Crystal record: TaNb3Pt4 (Fmm2)

This crystal was built from NbPt (Pmma) by replacing 25% of the Nb by Ta in an ordered pattern.

r2SCAN: meta-GGA DFT, gave the structure
PBEsol: plane-wave DFT, relaxed for itself
PET-OMAD-S: machine-learned potential, relaxed for itself

Computing times, on virtual CPUs of a shared AMD EPYC server
Method | k-points | One run
r2SCAN | 9×9×9 | 2.9 min on 1 CPU
PBEsol | 9×9×9 | 2.9 min on 1 CPU
PET-OMAD-S | n/a | under 1 s on 1 CPU
One run is the wall time to compute the 8-atom cell from scratch, at fixed geometry with those k-points, plus any analysis of its bands, orbitals and charges, which differs between methods.

The density of states is a broadened average over interpolated bands, and can be 20% or more from the value at the Fermi level itself.

Property | r2SCAN | PBEsol | PET-OMAD-S
Formation energy (eV/atom) | −0.686 | −0.666 | −0.658
Volume per atom (Å³) | 16.21 | 15.92 | 15.91
Bulk modulus (GPa) | n/a | 258 | 232
Density of states within 0.4 eV of E_F (states/eV per atom) | 0.77 | 0.79 | n/a
Shear modulus (GPa) | n/a | 120 | 103
Debye temperature from elasticity (K) | n/a | 361 | 334

It has no band gap in r2SCAN.

At 0 K, r2SCAN finds no imaginary vibration at the zone centre.

Orthorhombic, Fmm2 (No. 42), with a = 5.578 Å, b = 9.256 Å, c = 10.048 Å
Ta 4a (0, 0, 0.4665)
Nb 4a (0, 0, 0.9633), 8c (0, 0.251, 0.2852)
Pt 8d (0.249, 0, 0.2123), 8b (1/4, 1/4, 0.0376)